Relaxed structures: Pd6Ge2Si

In Pd6Ge2Si, every Pd atom was replaced by Ni, Ru or Ir. Each began in the structure of Pd6Ge2Si, and the atoms and the lattice relaxed within its symmetry.

Pd6Ge2Si (P-6), relaxed in SOGGA (VASP):
{"group": "P-6", "cell": {"a": 6.598, "c": 3.417}, "sites": [["Ge", "1b", 0, 0, 0.5], ["Ge", "1c", "1/3", "2/3", 0], ["Pd", "3j", 0.0024, 0.2721, 0], ["Pd", "3k", 0.4056, 0.3832, 0.5], ["Si", "1e", "2/3", "1/3", 0]]}

Pd6Ge2Si (P-6), relaxed in LDA (VASP):
{"group": "P-6", "cell": {"a": 6.559, "c": 3.429}, "sites": [["Ge", "1b", 0, 0, 0.5], ["Ge", "1c", "1/3", "2/3", 0], ["Pd", "3j", 0.0019, 0.2719, 0], ["Pd", "3k", 0.4051, 0.3836, 0.5], ["Si", "1e", "2/3", "1/3", 0]]}

Pd6Ge2Si (P-6), relaxed in HSEsol (our DFT code):
{"group": "P-6", "cell": {"a": 6.554, "c": 3.449}, "sites": [["Ge", "1b", 0, 0, 0.5], ["Ge", "1c", "1/3", "2/3", 0], ["Pd", "3j", 0.0028, 0.2708, 0], ["Pd", "3k", 0.4073, 0.3843, 0.5], ["Si", "1e", "2/3", "1/3", 0]]}

Pd6Ge2Si (P-6), relaxed in HSE06 (our DFT code):
{"group": "P-6", "cell": {"a": 6.607, "c": 3.491}, "sites": [["Ge", "1b", 0, 0, 0.5], ["Ge", "1c", "1/3", "2/3", 0], ["Pd", "3j", 0.004, 0.271, 0], ["Pd", "3k", 0.4101, 0.3832, 0.5], ["Si", "1e", "2/3", "1/3", 0]]}

Ni6Ge2Si (P-6), relaxed in SOGGA (VASP):
{"group": "P-6", "cell": {"a": 6.481, "c": 2.761}, "sites": [["Ge", "1b", 0, 0, 0.5], ["Ge", "1c", "1/3", "2/3", 0], ["Ni", "3j", 0.2962, 0.0031, 0], ["Ni", "3k", 0.3803, 0.3698, 0.5], ["Si", "1e", "2/3", "1/3", 0]]}

Ni6Ge2Si (P-6), relaxed in LDA (VASP):
{"group": "P-6", "cell": {"a": 6.409, "c": 2.781}, "sites": [["Ge", "1b", 0, 0, 0.5], ["Ge", "1c", "1/3", "2/3", 0], ["Ni", "3j", 0.2946, 0.0033, 0], ["Ni", "3k", 0.3817, 0.3713, 0.5], ["Si", "1e", "2/3", "1/3", 0]]}

Ni6Ge2Si (P-6), relaxed in r2SCAN (our DFT code):
{"group": "P-6", "cell": {"a": 6.469, "c": 2.82}, "sites": [["Ge", "1b", 0, 0, 0.5], ["Ge", "1c", "1/3", "2/3", 0], ["Ni", "3j", 0.2938, 0.003, 0], ["Ni", "3k", 0.384, 0.3714, 0.5], ["Si", "1e", "2/3", "1/3", 0]]}

Ni6Ge2Si (P-6), relaxed in HSEsol (our DFT code) (doubtful: it relaxed to a cell whose proportions differ from the given one's by over 8%):
{"group": "P-6", "cell": {"a": 6.188, "c": 3.022}, "sites": [["Ge", "1b", 0, 0, 0.5], ["Ge", "1c", "1/3", "2/3", 0], ["Ni", "3j", 0.2797, 0.0034, 0], ["Ni", "3k", 0.3964, 0.3822, 0.5], ["Si", "1e", "2/3", "1/3", 0]]}

Ni6Ge2Si (P-6), relaxed in HSE06 (our DFT code) (doubtful: it relaxed to a cell whose proportions differ from the given one's by over 8%):
{"group": "P-6", "cell": {"a": 6.225, "c": 3.076}, "sites": [["Ge", "1b", 0, 0, 0.5], ["Ge", "1c", "1/3", "2/3", 0], ["Ni", "3j", 0.2785, 0.0034, 0], ["Ni", "3k", 0.3987, 0.3828, 0.5], ["Si", "1e", "2/3", "1/3", 0]]}

Ru6Ge2Si (P-6), relaxed in SOGGA (VASP):
{"group": "P-6", "cell": {"a": 6.118, "c": 3.805}, "sites": [["Ge", "1b", 0, 0, 0.5], ["Ge", "1c", "1/3", "2/3", 0], ["Ru", "3j", 0.2561, 0.0009, 0], ["Ru", "3k", 0.4235, 0.3988, 0.5], ["Si", "1e", "2/3", "1/3", 0]]}

Ru6Ge2Si (P-6), relaxed in LDA (VASP):
{"group": "P-6", "cell": {"a": 6.105, "c": 3.797}, "sites": [["Ge", "1b", 0, 0, 0.5], ["Ge", "1c", "1/3", "2/3", 0], ["Ru", "3j", 0.2562, 0.0004, 0], ["Ru", "3k", 0.4236, 0.3973, 0.5], ["Si", "1e", "2/3", "1/3", 0]]}

Ru6Ge2Si (P-6), relaxed in r2SCAN (our DFT code):
{"group": "P-6", "cell": {"a": 6.157, "c": 3.84}, "sites": [["Ge", "1b", 0, 0, 0.5], ["Ge", "1c", "1/3", "2/3", 0], ["Ru", "3j", 0.0003, 0.2565, 0], ["Ru", "3k", 0.4251, 0.3955, 0.5], ["Si", "1e", "2/3", "1/3", 0]]}

Ru6Ge2Si (P-6), relaxed in HSEsol (our DFT code):
{"group": "P-6", "cell": {"a": 6.068, "c": 3.803}, "sites": [["Ge", "1b", 0, 0, 0.5], ["Ge", "1c", "1/3", "2/3", 0], ["Ru", "3j", 0.2567, 0.0026, 0], ["Ru", "3k", 0.4172, 0.4028, 0.5], ["Si", "1e", "2/3", "1/3", 0]]}

Ru6Ge2Si (P-6), relaxed in HSE06 (our DFT code):
{"group": "P-6", "cell": {"a": 6.107, "c": 3.83}, "sites": [["Ge", "1b", 0, 0, 0.5], ["Ge", "1c", "1/3", "2/3", 0], ["Ru", "3j", 0.2569, 0.0028, 0], ["Ru", "3k", 0.4174, 0.4025, 0.5], ["Si", "1e", "2/3", "1/3", 0]]}

Ir6Ge2Si (P-6), unstable to distortion according to a learned potential, relaxed in SOGGA (VASP):
{"group": "P-6", "cell": {"a": 6.295, "c": 3.753}, "sites": [["Ge", "1b", 0, 0, 0.5], ["Ge", "1c", "1/3", "2/3", 0], ["Ir", "3j", 0.0044, 0.2655, 0], ["Ir", "3k", 0.4243, 0.38, 0.5], ["Si", "1e", "2/3", "1/3", 0]]}

Ir6Ge2Si (P-6), unstable to distortion according to a learned potential, relaxed in LDA (VASP):
{"group": "P-6", "cell": {"a": 6.289, "c": 3.758}, "sites": [["Ge", "1b", 0, 0, 0.5], ["Ge", "1c", "1/3", "2/3", 0], ["Ir", "3j", 0.0046, 0.2663, 0], ["Ir", "3k", 0.4236, 0.379, 0.5], ["Si", "1e", "2/3", "1/3", 0]]}

Ir6Ge2Si (P-6), unstable to distortion according to a learned potential, relaxed in r2SCAN (our DFT code):
{"group": "P-6", "cell": {"a": 6.33, "c": 3.786}, "sites": [["Ge", "1b", 0, 0, 0.5], ["Ge", "1c", "1/3", "2/3", 0], ["Ir", "3j", 0.0043, 0.2676, 0], ["Ir", "3k", 0.4235, 0.3746, 0.5], ["Si", "1e", "2/3", "1/3", 0]]}

Ir6Ge2Si (P-6), unstable to distortion according to a learned potential, relaxed in HSEsol (our DFT code):
{"group": "P-6", "cell": {"a": 6.282, "c": 3.725}, "sites": [["Ge", "1b", 0, 0, 0.5], ["Ge", "1c", "1/3", "2/3", 0], ["Ir", "3j", 0.0035, 0.2674, 0], ["Ir", "3k", 0.4231, 0.3758, 0.5], ["Si", "1e", "2/3", "1/3", 0]]}

Ir6Ge2Si (P-6), unstable to distortion according to a learned potential, relaxed in HSE06 (our DFT code):
{"group": "P-6", "cell": {"a": 6.32, "c": 3.751}, "sites": [["Ge", "1b", 0, 0, 0.5], ["Ge", "1c", "1/3", "2/3", 0], ["Ir", "3j", 0.003, 0.2677, 0], ["Ir", "3k", 0.423, 0.375, 0.5], ["Si", "1e", "2/3", "1/3", 0]]}

Ru6Ge2Si (P-6), held on the lattice of Pd6Ge2Si, relaxed in PBEsol (our DFT code):
{"group": "P-6", "cell": {"a": 6.599, "c": 3.458}, "sites": [["Ge", "1b", 0, 0, 0.5], ["Ge", "1c", "1/3", "2/3", 0], ["Ru", "3j", 0.0151, 0.2674, 0], ["Ru", "3k", 0.4367, 0.3754, 0.5], ["Si", "1e", "2/3", "1/3", 0]]}

Ru6Ge2Si (P-6), held on the lattice of Pd6Ge2Si, relaxed in SOGGA (VASP):
{"group": "P-6", "cell": {"a": 6.598, "c": 3.418}, "sites": [["Ge", "1b", 0, 0, 0.5], ["Ge", "1c", "1/3", "2/3", 0], ["Ru", "3j", 0.0154, 0.2683, 0], ["Ru", "3k", 0.4342, 0.3761, 0.5], ["Si", "1e", "2/3", "1/3", 0]]}

Ru6Ge2Si (P-6), held on the lattice of Pd6Ge2Si, relaxed in LDA (VASP):
{"group": "P-6", "cell": {"a": 6.56, "c": 3.428}, "sites": [["Ge", "1b", 0, 0, 0.5], ["Ge", "1c", "1/3", "2/3", 0], ["Ru", "3j", 0.0154, 0.2678, 0], ["Ru", "3k", 0.4354, 0.3763, 0.5], ["Si", "1e", "2/3", "1/3", 0]]}

Ru6Ge2Si (P-6), held on the lattice of Pd6Ge2Si, relaxed in r2SCAN (our DFT code):
{"group": "P-6", "cell": {"a": 6.604, "c": 3.528}, "sites": [["Ge", "1b", 0, 0, 0.5], ["Ge", "1c", "1/3", "2/3", 0], ["Ru", "3j", 0.015, 0.2659, 0], ["Ru", "3k", 0.4414, 0.373, 0.5], ["Si", "1e", "2/3", "1/3", 0]]}

Ru6Ge2Si (P-6), held on the lattice of Pd6Ge2Si, relaxed in HSEsol (our DFT code):
{"group": "P-6", "cell": {"a": 6.554, "c": 3.449}, "sites": [["Ge", "1b", 0, 0, 0.5], ["Ge", "1c", "1/3", "2/3", 0], ["Ru", "3j", 0.0181, 0.2662, 0], ["Ru", "3k", 0.4441, 0.3709, 0.5], ["Si", "1e", "2/3", "1/3", 0]]}

Ru6Ge2Si (P-6), held on the lattice of Pd6Ge2Si, relaxed in HSE06 (our DFT code):
{"group": "P-6", "cell": {"a": 6.607, "c": 3.491}, "sites": [["Ge", "1b", 0, 0, 0.5], ["Ge", "1c", "1/3", "2/3", 0], ["Ru", "3j", 0.0176, 0.2657, 0], ["Ru", "3k", 0.4451, 0.3694, 0.5], ["Si", "1e", "2/3", "1/3", 0]]}
